Relaxed structures: K3NO3

In K3NO3, one O atom in 12 (6-fold site) was replaced by S or Cl. All runs used one cell of 28 atoms, in which the atoms and the lattice relaxed.

K3NO3 (I4cm), relaxed in r2SCAN (our DFT code):
{"group": "I4cm", "cell": {"a": 7.16, "c": 10.368}, "sites": [["K", "4a", 0, 0, 0.4963], ["K", "8c", 0.1873, 0.3127, 0.7359], ["N", "4b", 0, 0.5, 0.4648], ["O", "4a", 0, 0, 0.2502], ["O", "8c", 0.1054, 0.3946, 0.0305]]}

K3NO3 (I4cm), relaxed in PBEsol (our DFT code):
{"group": "I4cm", "cell": {"a": 7.148, "c": 10.328}, "sites": [["K", "4a", 0, 0, 0.4955], ["K", "8c", 0.1881, 0.3119, 0.7373], ["N", "4b", 0, 0.5, 0.4643], ["O", "4a", 0, 0, 0.2491], ["O", "8c", 0.1058, 0.3942, 0.0303]]}

K3NO3 (I4cm), relaxed in MS-B86bl (VASP):
{"group": "I4cm", "cell": {"a": 7.451, "c": 10.707}, "sites": [["K", "4a", 0, 0, 0.4952], ["K", "8c", 0.1952, 0.3048, 0.7376], ["N", "4b", 0, 0.5, 0.465], ["O", "4a", 0, 0, 0.249], ["O", "8c", 0.1027, 0.3973, 0.0298]]}

K3NO3 (I4cm), relaxed in r2SCAN+D4 (our DFT code):
{"group": "I4cm", "cell": {"a": 7.127, "c": 10.333}, "sites": [["K", "4a", 0, 0, 0.4963], ["K", "8c", 0.1863, 0.3137, 0.7359], ["N", "4b", 0, 0.5, 0.4646], ["O", "4a", 0, 0, 0.2502], ["O", "8c", 0.1059, 0.3941, 0.0305]]}

S substituting for O (6-fold site) in K3NO3 (I4cm), 1 in 12, relaxed in r2SCAN (our DFT code):
{"group": "P4", "cell": {"a": 7.31, "c": 10.836}, "sites": [["K", "1a", 0, 0, 0.0207], ["K", "1a", 0, 0, 0.4791], ["K", "1b", 0.5, 0.5, 0.0017], ["K", "1b", 0.5, 0.5, 0.4878], ["K", "4d", 0.1817, 0.3681, 0.7375], ["K", "4d", 0.1948, 0.6896, 0.2373], ["N", "2c", 0, 0.5, 0.45], ["N", "2c", 0, 0.5, 0.9804], ["O", "1a", 0, 0, 0.2513], ["O", "1b", 0.5, 0.5, 0.2494], ["O", "1b", 0.5, 0.5, 0.753], ["O", "4d", 0.1093, 0.4036, 0.043], ["O", "4d", 0.1133, 0.5917, 0.5122], ["S", "1a", 0, 0, 0.7523]]}

S substituting for O (6-fold site) in K3NO3 (I4cm), 1 in 12, relaxed in PBEsol (our DFT code):
{"group": "P4", "cell": {"a": 7.308, "c": 10.779}, "sites": [["K", "1a", 0, 0, 0.0191], ["K", "1a", 0, 0, 0.4784], ["K", "1b", 0.5, 0.5, 0.0012], ["K", "1b", 0.5, 0.5, 0.4879], ["K", "4d", 0.1842, 0.3644, 0.7397], ["K", "4d", 0.1965, 0.6903, 0.2387], ["N", "2c", 0, 0.5, 0.45], ["N", "2c", 0, 0.5, 0.9786], ["O", "1a", 0, 0, 0.2501], ["O", "1b", 0.5, 0.5, 0.2488], ["O", "1b", 0.5, 0.5, 0.7531], ["O", "4d", 0.1109, 0.4047, 0.0415], ["O", "4d", 0.1158, 0.5893, 0.5126], ["S", "1a", 0, 0, 0.7506]]}

S substituting for O (6-fold site) in K3NO3 (I4cm), 1 in 12, relaxed in MS-B86bl (VASP):
{"group": "P4", "cell": {"a": 7.635, "c": 11.155}, "sites": [["K", "1a", 0, 0, 0.0191], ["K", "1a", 0, 0, 0.4783], ["K", "1b", 0.5, 0.5, 0.0006], ["K", "1b", 0.5, 0.5, 0.4869], ["K", "4d", 0.1918, 0.3546, 0.7388], ["K", "4d", 0.2042, 0.6965, 0.2386], ["N", "2c", 0, 0.5, 0.4524], ["N", "2c", 0, 0.5, 0.9782], ["O", "1a", 0, 0, 0.2502], ["O", "1b", 0.5, 0.5, 0.2488], ["O", "1b", 0.5, 0.5, 0.7533], ["O", "4d", 0.1092, 0.4098, 0.0402], ["O", "4d", 0.1151, 0.5823, 0.5141], ["S", "1a", 0, 0, 0.7504]]}

S substituting for O (6-fold site) in K3NO3 (I4cm), 1 in 12, relaxed in r2SCAN+D4 (our DFT code):
{"group": "P4", "cell": {"a": 7.274, "c": 10.802}, "sites": [["K", "1a", 0, 0, 0.0208], ["K", "1a", 0, 0, 0.4794], ["K", "1b", 0.5, 0.5, 0.0016], ["K", "1b", 0.5, 0.5, 0.4884], ["K", "4d", 0.1809, 0.3688, 0.7375], ["K", "4d", 0.194, 0.689, 0.2375], ["N", "2c", 0, 0.5, 0.4499], ["N", "2c", 0, 0.5, 0.9798], ["O", "1a", 0, 0, 0.2515], ["O", "1b", 0.5, 0.5, 0.25], ["O", "1b", 0.5, 0.5, 0.753], ["O", "4d", 0.1097, 0.4029, 0.0426], ["O", "4d", 0.113, 0.5932, 0.5123], ["S", "1a", 0, 0, 0.7526]]}

Cl substituting for O (6-fold site) in K3NO3 (I4cm), 1 in 12, spin-polarized, relaxed in r2SCAN (our DFT code):
{"group": "P4", "cell": {"a": 7.256, "c": 10.68}, "sites": [["Cl", "1a", 0, 0, 0.7622], ["K", "1a", 0, 0, 0.0296], ["K", "1a", 0, 0, 0.483], ["K", "1b", 0.5, 0.5, 0.4866], ["K", "1b", 0.5, 0.5, 0.9996], ["K", "4d", 0.1849, 0.6808, 0.2498], ["K", "4d", 0.1927, 0.354, 0.7166], ["N", "2c", 0, 0.5, 0.4642], ["N", "2c", 0, 0.5, 0.9646], ["O", "1a", 0, 0, 0.2558], ["O", "1b", 0.5, 0.5, 0.2479], ["O", "1b", 0.5, 0.5, 0.7502], ["O", "4d", 0.1004, 0.3928, 0.0277], ["O", "4d", 0.1031, 0.6106, 0.5319]]}

Cl substituting for O (6-fold site) in K3NO3 (I4cm), 1 in 12, spin-polarized, relaxed in PBEsol (our DFT code):
{"group": "P4", "cell": {"a": 7.252, "c": 10.613}, "sites": [["Cl", "1a", 0, 0, 0.7561], ["K", "1a", 0, 0, 0.0256], ["K", "1a", 0, 0, 0.4794], ["K", "1b", 0.5, 0.5, 0.0018], ["K", "1b", 0.5, 0.5, 0.4882], ["K", "4d", 0.1863, 0.6812, 0.2422], ["K", "4d", 0.1904, 0.3588, 0.7312], ["N", "2c", 0, 0.5, 0.4659], ["N", "2c", 0, 0.5, 0.9599], ["O", "1a", 0, 0, 0.253], ["O", "1b", 0.5, 0.5, 0.2495], ["O", "1b", 0.5, 0.5, 0.7498], ["O", "4d", 0.1025, 0.609, 0.5323], ["O", "4d", 0.1033, 0.3932, 0.0245]]}

Cl substituting for O (6-fold site) in K3NO3 (I4cm), 1 in 12, spin-polarized, relaxed in MS-B86bl (VASP):
{"group": "P4", "cell": {"a": 7.561, "c": 11.005}, "sites": [["Cl", "1a", 0, 0, 0.7596], ["K", "1a", 0, 0, 0.0289], ["K", "1a", 0, 0, 0.4803], ["K", "1b", 0.5, 0.5, 0.4847], ["K", "1b", 0.5, 0.5, 0.9997], ["K", "4d", 0.1928, 0.6877, 0.2516], ["K", "4d", 0.1979, 0.3518, 0.7173], ["N", "2c", 0, 0.5, 0.4654], ["N", "2c", 0, 0.5, 0.9643], ["O", "1a", 0, 0, 0.2543], ["O", "1b", 0.5, 0.5, 0.248], ["O", "1b", 0.5, 0.5, 0.7481], ["O", "4d", 0.0978, 0.3957, 0.0269], ["O", "4d", 0.1011, 0.6067, 0.5324]]}

Cl substituting for O (6-fold site) in K3NO3 (I4cm), 1 in 12, spin-polarized, relaxed in r2SCAN+D4 (our DFT code):
{"group": "P4", "cell": {"a": 7.224, "c": 10.65}, "sites": [["Cl", "1a", 0, 0, 0.7625], ["K", "1a", 0, 0, 0.0297], ["K", "1a", 0, 0, 0.4834], ["K", "1b", 0.5, 0.5, 0.4869], ["K", "1b", 0.5, 0.5, 0.9996], ["K", "4d", 0.1845, 0.6805, 0.2493], ["K", "4d", 0.1919, 0.3546, 0.7168], ["N", "2c", 0, 0.5, 0.4637], ["N", "2c", 0, 0.5, 0.9646], ["O", "1a", 0, 0, 0.2561], ["O", "1b", 0.5, 0.5, 0.248], ["O", "1b", 0.5, 0.5, 0.7507], ["O", "4d", 0.1007, 0.3922, 0.028], ["O", "4d", 0.1036, 0.6109, 0.5315]]}
